Relaxed structures: GaBN2

Biaxial strain was applied to GaBN2 in the (0001) plane. Positive strain is tensile. The atoms and the rest of the lattice relaxed, so that the only stress is the imposed one.

GaBN2 (P3m1), relaxed in SCAN (GPAW):
{"group": "P3m1", "cell": {"a": 2.906, "c": 4.819}, "sites": [["B", "1a", 0, 0, 0.4837], ["Ga", "1b", "1/3", "2/3", 0.9977], ["N", "1a", 0, 0, 0.1747], ["N", "1b", "1/3", "2/3", 0.5939]]}

GaBN2 (P3m1), -2% biaxial strain in the (0001) plane, relaxed in PBEsol (VASP):
{"group": "P3m1", "cell": {"a": 2.816, "c": 4.815}, "sites": [["B", "1a", 0, 0, 0.4864], ["Ga", "1b", "1/3", "2/3", 0.9944], ["N", "1a", 0, 0, 0.1741], ["N", "1b", "1/3", "2/3", 0.5951]]}

GaBN2 (P3m1), -2% biaxial strain in the (0001) plane, relaxed in SCAN (GPAW):
{"group": "P3m1", "cell": {"a": 2.848, "c": 4.853}, "sites": [["B", "1a", 0, 0, 0.4843], ["Ga", "1b", "1/3", "2/3", 0.9944], ["N", "1a", 0, 0, 0.1776], ["N", "1b", "1/3", "2/3", 0.5938]]}

GaBN2 (P3m1), -2% biaxial strain in the (0001) plane, relaxed in LDA (SIESTA):
{"group": "P3m1", "cell": {"a": 2.8, "c": 4.801}, "sites": [["B", "1a", 0, 0, 0.4873], ["Ga", "1b", "1/3", "2/3", 0.994], ["N", "1a", 0, 0, 0.1738], ["N", "1b", "1/3", "2/3", 0.595]]}

GaBN2 (P3m1), -1% biaxial strain in the (0001) plane, relaxed in PBEsol (VASP):
{"group": "P3m1", "cell": {"a": 2.845, "c": 4.799}, "sites": [["B", "1a", 0, 0, 0.4862], ["Ga", "1b", "1/3", "2/3", 0.996], ["N", "1a", 0, 0, 0.1727], ["N", "1b", "1/3", "2/3", 0.5951]]}

GaBN2 (P3m1), -1% biaxial strain in the (0001) plane, relaxed in SCAN (GPAW):
{"group": "P3m1", "cell": {"a": 2.877, "c": 4.836}, "sites": [["B", "1a", 0, 0, 0.484], ["Ga", "1b", "1/3", "2/3", 0.996], ["N", "1a", 0, 0, 0.1761], ["N", "1b", "1/3", "2/3", 0.5939]]}

GaBN2 (P3m1), -1% biaxial strain in the (0001) plane, relaxed in LDA (SIESTA):
{"group": "P3m1", "cell": {"a": 2.828, "c": 4.786}, "sites": [["B", "1a", 0, 0, 0.4871], ["Ga", "1b", "1/3", "2/3", 0.9956], ["N", "1a", 0, 0, 0.1724], ["N", "1b", "1/3", "2/3", 0.595]]}

GaBN2 (P3m1), +1% biaxial strain in the (0001) plane, relaxed in PBEsol (VASP):
{"group": "P3m1", "cell": {"a": 2.902, "c": 4.769}, "sites": [["B", "1a", 0, 0, 0.4857], ["Ga", "1b", "1/3", "2/3", 0.999], ["N", "1a", 0, 0, 0.1701], ["N", "1b", "1/3", "2/3", 0.5952]]}

GaBN2 (P3m1), +1% biaxial strain in the (0001) plane, relaxed in SCAN (GPAW):
{"group": "P3m1", "cell": {"a": 2.935, "c": 4.802}, "sites": [["B", "1a", 0, 0, 0.4834], ["Ga", "1b", "1/3", "2/3", 0.9993], ["N", "1a", 0, 0, 0.1732], ["N", "1b", "1/3", "2/3", 0.594]]}

GaBN2 (P3m1), +1% biaxial strain in the (0001) plane, relaxed in LDA (SIESTA):
{"group": "P3m1", "cell": {"a": 2.886, "c": 4.756}, "sites": [["B", "1a", 0, 0, 0.4867], ["Ga", "1b", "1/3", "2/3", 0.9987], ["N", "1a", 0, 0, 0.1696], ["N", "1b", "1/3", "2/3", 0.595]]}

GaBN2 (P3m1), +2% biaxial strain in the (0001) plane, relaxed in PBEsol (VASP):
{"group": "P3m1", "cell": {"a": 2.931, "c": 4.754}, "sites": [["B", "1a", 0, 0, 0.4854], ["Ga", "1b", "1/3", "2/3", 0.0005], ["N", "1a", 0, 0, 0.1688], ["N", "1b", "1/3", "2/3", 0.5953]]}

GaBN2 (P3m1), +2% biaxial strain in the (0001) plane, relaxed in SCAN (GPAW):
{"group": "P3m1", "cell": {"a": 2.965, "c": 4.785}, "sites": [["B", "1a", 0, 0, 0.4831], ["Ga", "1b", "1/3", "2/3", 0.0009], ["N", "1a", 0, 0, 0.1719], ["N", "1b", "1/3", "2/3", 0.5942]]}

GaBN2 (P3m1), +2% biaxial strain in the (0001) plane, relaxed in LDA (SIESTA):
{"group": "P3m1", "cell": {"a": 2.914, "c": 4.742}, "sites": [["B", "1a", 0, 0, 0.4864], ["Ga", "1b", "1/3", "2/3", 0.0002], ["N", "1a", 0, 0, 0.1683], ["N", "1b", "1/3", "2/3", 0.5951]]}

GaBN2 (P3m1), +2% biaxial strain in the (0001) plane, other dimensions held, relaxed in PBEsol (VASP):
{"group": "P3m1", "cell": {"a": 2.931, "c": 4.784}, "sites": [["B", "1a", 0, 0, 0.485], ["Ga", "1b", "1/3", "2/3", 0.0003], ["N", "1a", 0, 0, 0.1693], ["N", "1b", "1/3", "2/3", 0.5954]]}

GaBN2 (P3m1), +2% biaxial strain in the (0001) plane, other dimensions held, relaxed in SCAN (GPAW):
{"group": "P3m1", "cell": {"a": 2.965, "c": 4.819}, "sites": [["B", "1a", 0, 0, 0.4827], ["Ga", "1b", "1/3", "2/3", 0.0005], ["N", "1a", 0, 0, 0.1724], ["N", "1b", "1/3", "2/3", 0.5945]]}

GaBN2 (P3m1), +2% biaxial strain in the (0001) plane, other dimensions held, relaxed in LDA (SIESTA):
{"group": "P3m1", "cell": {"a": 2.914, "c": 4.771}, "sites": [["B", "1a", 0, 0, 0.486], ["Ga", "1b", "1/3", "2/3", 0], ["N", "1a", 0, 0, 0.1689], ["N", "1b", "1/3", "2/3", 0.5952]]}
